Computed properties of La4Zn4Mg3In (Pm)

La4Zn4Mg3In was modelled from LaZnAl (C2/m) by replacing 25% of the Al by In in an ordered pattern, then replacing Al by Mg.

Method
r2SCAN: meta-GGA DFT (our DFT code), gave the structure
HSE06: hybrid DFT (our DFT code), relaxed for itself
PBEsol: plane-wave DFT (our DFT code), relaxed for itself
PET-OMat-S: machine-learned potential, relaxed for itself

Computing times, on virtual CPUs of a shared AMD EPYC server
Method | k-points | One run
r2SCAN (our DFT code) | 7×4×4 | 2.7 min on 1 CPU
r2SCAN (VASP) | 7×4×4 | not given
PBEsol (our DFT code) | 7×4×4 | 1.9 min on 1 CPU
HISS (our DFT code) | 7×4×4 | 3.7 min on 6 CPUs
HSE06 (our DFT code) | 7×4×4 | 2.1 min on 6 CPUs
PET-OMat-S | n/a | under 1 s on 1 CPU
One run is the wall time to compute the 12-atom cell from scratch, at fixed geometry with those k-points, plus any analysis of its bands, orbitals and charges, which differs between methods.

HSE06 tends to make a metal's bands too wide and its moments too large, so a GGA is often nearer to measurement. The density of states is a broadened average over interpolated bands, and can be 20% or more from the value at the Fermi level itself.

Structure
The crystal is monoclinic (Pm). Its primitive cell in extended XYZ format, in Å:
12
Lattice="0 -4.7417 0 0.4338 0 -8.1227 7.8784 0 -0.2204" pbc="T T T"
In 0.744 0 -2.732
Mg 5.047 -2.371 -6.781
Mg 7.421 0 -5.697
Mg 3.386 -2.371 -1.485
Zn 3.659 0 -2.921
Zn 7.892 -2.371 -7.187
Zn 4.552 0 -5.326
Zn 0.54 -2.371 -1.235
La 2.39 0 -7.707
La 6.027 -2.371 -3.625
La 6.041 0 -0.73
La 2.175 -2.371 -4.632

Properties
Property | r2SCAN | HSE06 | PBEsol | PET-OMat-S
Formation energy (eV/atom) | −0.315 | −0.321 | −0.260 | −0.288
Volume per atom (Å³) | 25.25 | 25.71 | 24.32 | 25.61
Bulk modulus (GPa) | n/a | n/a | n/a | 44
Density of states within 0.4 eV of E_F (states/eV per atom) | 0.76 | 0.65 | 0.87 | n/a

It has no band gap in r2SCAN. It has none in HISS or HSE06 either.

Stability
At 0 K, PET-OMat-S finds no imaginary vibration in a supercell of 24 atoms.